Relaxed structures: Ti3Al5

One point defect at a time was put into Ti3Al5: Al vacancy (site 2 of 4); Al vacancy (site 3 of 4); Ti vacancy (next to 10 Al and 2 Ti). The perfect cell has 32 atoms. Its lattice was held, and the atoms relaxed.

A neutral Al vacancy (site 2 of 4) in Ti3Al5 (Pmmm), 32-atom cell, relaxed in PBEsol (Quantum ESPRESSO):
{"group": "Fmmm", "cell": {"a": 7.996, "b": 15.528, "c": 16.109}, "sites": [["Al", "4a", 0, 0, 0], ["Al", "8c", 0, 0.25, 0.25], ["Al", "8h", 0, 0.2473, 0], ["Al", "8i", 0, 0, 0.2521], ["Al", "16m", 0, 0.1228, 0.3729], ["Al", "16m", 0, 0.1254, 0.129], ["Al", "16o", 0.2415, 0.1216, 0.5], ["Ti", "16j", 0.25, 0.25, 0.1172], ["Ti", "16k", 0.25, 0.1258, 0.25], ["Ti", "16n", 0.2458, 0, 0.1214]]}

A neutral Al vacancy (site 3 of 4) in Ti3Al5 (Pmmm), 32-atom cell, relaxed in PBEsol (Quantum ESPRESSO):
{"group": "Fmmm", "cell": {"a": 7.996, "b": 15.528, "c": 16.109}, "sites": [["Al", "4b", 0, 0, 0.5], ["Al", "8h", 0, 0.2499, 0.5], ["Al", "16j", 0.25, 0.25, 0.1282], ["Al", "16k", 0.25, 0.1248, 0.25], ["Al", "16n", 0.2465, 0, 0.1284], ["Al", "16o", 0.2442, 0.1212, 0], ["Ti", "8c", 0, 0.25, 0.25], ["Ti", "8i", 0, 0, 0.2493], ["Ti", "16m", 0, 0.1245, 0.3825], ["Ti", "16m", 0, 0.1261, 0.1198]]}

A neutral Ti vacancy (next to 10 Al and 2 Ti) in Ti3Al5 (Pmmm), 32-atom cell, relaxed in PBEsol (Quantum ESPRESSO):
{"group": "Fmm2", "cell": {"a": 7.996, "b": 15.528, "c": 16.109}, "sites": [["Al", "8b", 0.25, 0.25, 0.0002], ["Al", "8b", 0.25, 0.25, 0.2486], ["Al", "8c", 0, 0.1212, 0.0054], ["Al", "8c", 0, 0.1243, 0.4997], ["Al", "8d", 0.2479, 0, 0.0016], ["Al", "8d", 0.2483, 0, 0.7512], ["Al", "16e", 0.2491, 0.1253, 0.8711], ["Al", "16e", 0.2494, 0.1236, 0.1278], ["Ti", "4a", 0, 0, 0.3785], ["Ti", "4a", 0, 0, 0.6167], ["Ti", "4a", 0, 0, 0.883], ["Ti", "8c", 0, 0.1245, 0.749], ["Ti", "8c", 0, 0.125, 0.2489], ["Ti", "8c", 0, 0.2488, 0.3823], ["Ti", "8c", 0, 0.2499, 0.1175]]}
